Relaxed structures: MgScIrPt

In MgScIrPt, every Ir atom was replaced by Cu, Zn or Au. Each began in the structure of MgScIrPt, and the atoms and the lattice relaxed within its symmetry.

MgScIrPt (P4mm), relaxed in LDA (Quantum ESPRESSO):
{"group": "P4mm", "cell": {"a": 3.192, "c": 6.03}, "sites": [["Ir", "1b", 0.5, 0.5, 0.2454], ["Mg", "1a", 0, 0, 0.4912], ["Pt", "1b", 0.5, 0.5, 0.7392], ["Sc", "1a", 0, 0, 0.0001]]}

MgScIrPt (P4mm), relaxed in TM (VASP):
{"group": "P4mm", "cell": {"a": 3.227, "c": 6.114}, "sites": [["Ir", "1b", 0.5, 0.5, 0.2482], ["Mg", "1a", 0, 0, 0.4908], ["Pt", "1b", 0.5, 0.5, 0.7373], ["Sc", "1a", 0, 0, 0.9996]]}

MgScIrPt (P4mm), relaxed in rSCAN (GPAW):
{"group": "P4mm", "cell": {"a": 3.24, "c": 6.141}, "sites": [["Ir", "1b", 0.5, 0.5, 0.2463], ["Mg", "1a", 0, 0, 0.4906], ["Pt", "1b", 0.5, 0.5, 0.7384], ["Sc", "1a", 0, 0, 0.0006]]}

MgScCuPt (P4mm), relaxed in r2SCAN (our DFT code):
{"group": "P4mm", "cell": {"a": 3.254, "c": 6.253}, "sites": [["Cu", "1b", 0.5, 0.5, 0.2527], ["Mg", "1a", 0, 0, 0.4896], ["Pt", "1b", 0.5, 0.5, 0.7454], ["Sc", "1a", 0, 0, 0.9883]]}

MgScCuPt (P4mm), relaxed in PBEsol (our DFT code):
{"group": "P4mm", "cell": {"a": 3.237, "c": 6.215}, "sites": [["Cu", "1b", 0.5, 0.5, 0.2499], ["Mg", "1a", 0, 0, 0.4891], ["Pt", "1b", 0.5, 0.5, 0.7478], ["Sc", "1a", 0, 0, 0.989]]}

MgScCuPt (P4mm), relaxed in LDA (Quantum ESPRESSO):
{"group": "P4mm", "cell": {"a": 3.196, "c": 6.132}, "sites": [["Cu", "1b", 0.5, 0.5, 0.2511], ["Mg", "1a", 0, 0, 0.4881], ["Pt", "1b", 0.5, 0.5, 0.7463], ["Sc", "1a", 0, 0, 0.9905]]}

MgScCuPt (P4mm), relaxed in rSCAN (GPAW):
{"group": "P4mm", "cell": {"a": 3.259, "c": 6.26}, "sites": [["Cu", "1b", 0.5, 0.5, 0.2518], ["Mg", "1a", 0, 0, 0.4895], ["Pt", "1b", 0.5, 0.5, 0.7463], ["Sc", "1a", 0, 0, 0.9883]]}

MgScZnPt (P4mm), relaxed in PBEsol (our DFT code):
{"group": "P4mm", "cell": {"a": 3.248, "c": 6.501}, "sites": [["Mg", "1a", 0, 0, 0.5013], ["Pt", "1b", 0.5, 0.5, 0.7503], ["Sc", "1a", 0, 0, 0.977], ["Zn", "1b", 0.5, 0.5, 0.2473]]}

MgScZnPt (P4mm), relaxed in LDA (Quantum ESPRESSO):
{"group": "P4mm", "cell": {"a": 3.211, "c": 6.386}, "sites": [["Mg", "1a", 0, 0, 0.4997], ["Pt", "1b", 0.5, 0.5, 0.7488], ["Sc", "1a", 0, 0, 0.9789], ["Zn", "1b", 0.5, 0.5, 0.2486]]}

MgScZnPt (P4mm), relaxed in rSCAN (GPAW):
{"group": "P4mm", "cell": {"a": 3.269, "c": 6.529}, "sites": [["Mg", "1a", 0, 0, 0.5011], ["Pt", "1b", 0.5, 0.5, 0.7483], ["Sc", "1a", 0, 0, 0.9772], ["Zn", "1b", 0.5, 0.5, 0.2494]]}

MgScAuPt (P4mm), relaxed in PBEsol (our DFT code):
{"group": "P4mm", "cell": {"a": 3.278, "c": 6.46}, "sites": [["Au", "1b", 0.5, 0.5, 0.247], ["Mg", "1a", 0, 0, 0.5], ["Pt", "1b", 0.5, 0.5, 0.7493], ["Sc", "1a", 0, 0, 0.9797]]}

MgScAuPt (P4mm), relaxed in LDA (Quantum ESPRESSO):
{"group": "P4mm", "cell": {"a": 3.242, "c": 6.387}, "sites": [["Au", "1b", 0.5, 0.5, 0.2479], ["Mg", "1a", 0, 0, 0.4996], ["Pt", "1b", 0.5, 0.5, 0.7483], ["Sc", "1a", 0, 0, 0.9801]]}

MgScAuPt (P4mm), relaxed in TM (VASP):
{"group": "P4mm", "cell": {"a": 3.287, "c": 6.448}, "sites": [["Au", "1b", 0.5, 0.5, 0.25], ["Mg", "1a", 0, 0, 0.5001], ["Pt", "1b", 0.5, 0.5, 0.7449], ["Sc", "1a", 0, 0, 0.981]]}

MgScAuPt (P4mm), relaxed in rSCAN (GPAW):
{"group": "P4mm", "cell": {"a": 3.3, "c": 6.518}, "sites": [["Au", "1b", 0.5, 0.5, 0.2484], ["Mg", "1a", 0, 0, 0.5004], ["Pt", "1b", 0.5, 0.5, 0.7481], ["Sc", "1a", 0, 0, 0.979]]}

MgScAuPt (P4mm), held on the lattice of MgScIrPt, relaxed in r2SCAN (our DFT code):
{"group": "P4mm", "cell": {"a": 3.237, "c": 6.136}, "sites": [["Au", "1b", 0.5, 0.5, 0.2534], ["Mg", "1a", 0, 0, 0.4982], ["Pt", "1b", 0.5, 0.5, 0.742], ["Sc", "1a", 0, 0, 0.9823]]}

MgScAuPt (P4mm), held on the lattice of MgScIrPt, relaxed in PBEsol (our DFT code):
{"group": "P4mm", "cell": {"a": 3.223, "c": 6.094}, "sites": [["Au", "1b", 0.5, 0.5, 0.252], ["Mg", "1a", 0, 0, 0.4978], ["Pt", "1b", 0.5, 0.5, 0.7436], ["Sc", "1a", 0, 0, 0.9825]]}

MgScAuPt (P4mm), held on the lattice of MgScIrPt, relaxed in LDA (Quantum ESPRESSO):
{"group": "P4mm", "cell": {"a": 3.192, "c": 6.031}, "sites": [["Au", "1b", 0.5, 0.5, 0.2524], ["Mg", "1a", 0, 0, 0.4975], ["Pt", "1b", 0.5, 0.5, 0.7432], ["Sc", "1a", 0, 0, 0.9827]]}

MgScAuPt (P4mm), held on the lattice of MgScIrPt, relaxed in rSCAN (GPAW):
{"group": "P4mm", "cell": {"a": 3.24, "c": 6.141}, "sites": [["Au", "1b", 0.5, 0.5, 0.2532], ["Mg", "1a", 0, 0, 0.4982], ["Pt", "1b", 0.5, 0.5, 0.7424], ["Sc", "1a", 0, 0, 0.9821]]}
